Relaxed structures: CuGaO2

In CuGaO2, a fraction x of the Cu atoms was replaced by In. Every composition used one cell of 12 atoms with 3 of these sites, and the atoms and the lattice relaxed.

CuGaO2 (R-3m), relaxed in HSE12s (our DFT code):
{"group": "R-3m", "cell": {"a": 2.965, "c": 17.066}, "sites": [["Cu", "3a", 0, 0, 0], ["Ga", "3b", 0, 0, 0.5], ["O", "6c", 0, 0, 0.1084]]}

InCu2Ga3O6 (C2/m), unstable to distortion according to a learned potential, relaxed in PBEsol (our DFT code):
{"group": "C2/m", "cell": {"a": 5.18, "b": 8.901, "c": 6.279, "beta": 105.19}, "sites": [["Cu", "4g", 0, 0.3268, 0], ["Ga", "2d", 0, 0.5, 0.5], ["Ga", "4h", 0, 0.1696, 0.5], ["In", "2a", 0, 0, 0], ["O", "4i", 0.1317, 0, 0.3613], ["O", "8j", 0.1035, 0.3286, 0.316]]}

InCu2Ga3O6 (C2/m), unstable to distortion according to a learned potential, relaxed in N12 (VASP):
{"group": "C2/m", "cell": {"a": 5.178, "b": 8.901, "c": 6.265, "beta": 105.12}, "sites": [["Cu", "4g", 0, 0.328, 0], ["Ga", "2d", 0, 0.5, 0.5], ["Ga", "4h", 0, 0.1692, 0.5], ["In", "2a", 0, 0, 0], ["O", "4i", 0.1325, 0, 0.3624], ["O", "8j", 0.1042, 0.3284, 0.3187]]}

InCu2Ga3O6 (C2/m), unstable to distortion according to a learned potential, relaxed in r2SCAN+D3(BJ)-ATM (our DFT code):
{"group": "C2/m", "cell": {"a": 5.154, "b": 8.863, "c": 6.286, "beta": 105.15}, "sites": [["Cu", "4g", 0, 0.3275, 0], ["Ga", "2d", 0, 0.5, 0.5], ["Ga", "4h", 0, 0.1693, 0.5], ["In", "2a", 0, 0, 0], ["O", "4i", 0.1312, 0, 0.3609], ["O", "8j", 0.1038, 0.3286, 0.3175]]}

InCu2Ga3O6 (C2/m), unstable to distortion according to a learned potential, relaxed in HSE06 (our DFT code):
{"group": "C2/m", "cell": {"a": 5.205, "b": 8.94, "c": 6.285, "beta": 105.1}, "sites": [["Cu", "4g", 0, 0.3275, 0], ["Ga", "2d", 0, 0.5, 0.5], ["Ga", "4h", 0, 0.1694, 0.5], ["In", "2a", 0, 0, 0], ["O", "4i", 0.1334, 0, 0.3638], ["O", "8j", 0.1035, 0.328, 0.3181]]}

InCu2Ga3O6 (C2/m), unstable to distortion according to a learned potential, relaxed in HSE12s (our DFT code):
{"group": "C2/m", "cell": {"a": 5.179, "b": 8.898, "c": 6.258, "beta": 105.11}, "sites": [["Cu", "4g", 0, 0.3281, 0], ["Ga", "2d", 0, 0.5, 0.5], ["Ga", "4h", 0, 0.1694, 0.5], ["In", "2a", 0, 0, 0], ["O", "4i", 0.133, 0, 0.3637], ["O", "8j", 0.1039, 0.3281, 0.319]]}

InCu2Ga3O6 (C2/m), unstable to distortion according to a learned potential, relaxed in LDA (SIESTA):
{"group": "C2/m", "cell": {"a": 5.133, "b": 8.831, "c": 6.25, "beta": 104.99}, "sites": [["Cu", "4g", 0, 0.326, 0], ["Ga", "2d", 0, 0.5, 0.5], ["Ga", "4h", 0, 0.1699, 0.5], ["In", "2a", 0, 0, 0], ["O", "4i", 0.1311, 0, 0.3597], ["O", "8j", 0.1049, 0.329, 0.3159]]}

In2CuGa3O6 (C2/m), relaxed in PBEsol (our DFT code):
{"group": "C2/m", "cell": {"a": 5.158, "b": 8.904, "c": 6.569, "beta": 105.01}, "sites": [["Cu", "2a", 0, 0, 0], ["Ga", "2d", 0, 0.5, 0.5], ["Ga", "4h", 0, 0.165, 0.5], ["In", "4g", 0, 0.3316, 0], ["O", "4i", 0.1005, 0, 0.3159], ["O", "8j", 0.1209, 0.3367, 0.35]]}

In2CuGa3O6 (C2/m), relaxed in HSE06 (our DFT code):
{"group": "C2/m", "cell": {"a": 5.173, "b": 8.925, "c": 6.569, "beta": 105.05}, "sites": [["Cu", "2a", 0, 0, 0], ["Ga", "2d", 0, 0.5, 0.5], ["Ga", "4h", 0, 0.1652, 0.5], ["In", "4g", 0, 0.3306, 0], ["O", "4i", 0.1004, 0, 0.3176], ["O", "8j", 0.1215, 0.3369, 0.3512]]}

In2CuGa3O6 (C2/m), relaxed in HSE12s (our DFT code):
{"group": "C2/m", "cell": {"a": 5.148, "b": 8.885, "c": 6.538, "beta": 105.06}, "sites": [["Cu", "2a", 0, 0, 0], ["Ga", "2d", 0, 0.5, 0.5], ["Ga", "4h", 0, 0.1651, 0.5], ["In", "4g", 0, 0.3309, 0], ["O", "4i", 0.1009, 0, 0.3192], ["O", "8j", 0.1211, 0.3367, 0.3511]]}

InGaO2 (started in R-3m), relaxed in N12 (VASP):
{"group": "C2/m", "cell": {"a": 5.175, "b": 2.989, "c": 6.725, "beta": 104.89}, "sites": [["Ga", "2d", 0, 0.5, 0.5], ["In", "2a", 0, 0, 0], ["O", "4i", 0.1153, 0, 0.3462]]}

InGaO2 (R-3m), relaxed in r2SCAN+D3(BJ)-ATM (our DFT code):
{"group": "R-3m", "cell": {"a": 2.982, "c": 19.565}, "sites": [["Ga", "3b", 0, 0, 0.5], ["In", "3a", 0, 0, 0], ["O", "6c", 0, 0, 0.1151]]}

InGaO2 (R-3m), relaxed in HSE12s (our DFT code):
{"group": "R-3m", "cell": {"a": 2.974, "c": 19.447}, "sites": [["Ga", "3b", 0, 0, 0.5], ["In", "3a", 0, 0, 0], ["O", "6c", 0, 0, 0.1152]]}

InGaO2 (R-3m), relaxed in LDA (SIESTA):
{"group": "R-3m", "cell": {"a": 2.977, "c": 19.512}, "sites": [["Ga", "3b", 0, 0, 0.5], ["In", "3a", 0, 0, 0], ["O", "6c", 0, 0, 0.1149]]}
